MnNi12Ag3 (P4/mmm)

MnNi12Ag3 was built from CoNi12Cu3 (P4/mmm) by replacing Cu by Ag, then replacing Co by Mn.

PBEsol: plane-wave DFT (our DFT code), gave the structure
HSE06: hybrid DFT (our DFT code), at the PBEsol geometry
PET-OMat-S: machine-learned potential, relaxed for itself
r2SCAN: meta-GGA DFT (VASP), at the PBEsol geometry

Computing times, on virtual CPUs of a shared AMD EPYC server
Method | k-points | One run
PBEsol (our DFT code) | 8×8×2 | 1.7 min on 1 CPU
r2SCAN (VASP) | 8×8×2 | not given
HSE06 (our DFT code) | 8×8×2 | 2.2 min on 16 CPUs
HSE12s (our DFT code) | 8×8×2 | 1.9 min on 16 CPUs
PET-OMat-S | n/a | under 1 s on 1 CPU
PBEsol+DMFT (w2dynamics) | 10×10×2 | not given
One run is the wall time to compute the 16-atom cell from scratch, at fixed geometry with those k-points, plus any analysis of its bands, orbitals and charges, which differs between methods. DMFT's k-points and times are for primitive cells, which can have fewer atoms, and one run covers its bands and all the iterations of its loop.

The formation energy's elemental references include antiferromagnetic fcc Mn. HSE06 tends to make a metal's bands too wide and its moments too large, so a GGA is often nearer to measurement. The density of states is a broadened average over interpolated bands, and can be 20% or more from the value at the Fermi level itself. The spins were started parallel, and another order may lie lower.

The crystal is tetragonal (P4/mmm). Its primitive cell in POSCAR format:
MnNi12Ag3
1.0
3.5959 0 0
0 3.5959 0
0 0 14.3941
Mn Ni Ag
1 12 3
Direct
0 0 0
0.5 0.5 0
0.5 0.5 0.5
0.5 0.5 0.2454
0.5 0.5 0.7546
0 0.5 0.117
0 0.5 0.883
0.5 0 0.117
0.5 0 0.883
0 0.5 0.3729
0 0.5 0.6271
0.5 0 0.3729
0.5 0 0.6271
0 0 0.5
0 0 0.2455
0 0 0.7545

Property | Method and value
Formation energy (eV/atom) | PBEsol gives 0.153, PET-OMat-S gives 0.142
Spin moment per atom (μB) | PBEsol gives 0.57, HSE06 gives 0.83, r2SCAN gives 0.67
Volume per atom (Å³) | PBEsol gives 11.63, PET-OMat-S gives 12.12
Bulk modulus (GPa) | PBEsol gives 193, PET-OMat-S gives 164
Density of states within 0.4 eV of E_F (states/eV per atom) | PBEsol gives 1.43, HSE06 gives 0.41, r2SCAN gives 0.99
Shear modulus (GPa) | PBEsol gives 83, PET-OMat-S gives 70

It has no band gap in PBEsol, and the states at the Fermi level are mainly Ni d. It has none in HSE06 or HSE12s either. Dynamical mean-field theory (PBEsol+DMFT in w2dynamics; U = 6 eV and J = 0.76 eV on Mn d; U = 8.5 eV and J = 0.93 eV on Ni d) describes the paramagnet at 600 K. Such results depend on U and J. The paramagnet is a metal whose carriers scatter off the localised d electrons of Mn, so no mass enhancement is given. It has unscreened d moments of up to 3.3 μB.

At 0 K, PBEsol finds no imaginary vibration at the zone centre. In PBEsol it is unstable against its elements.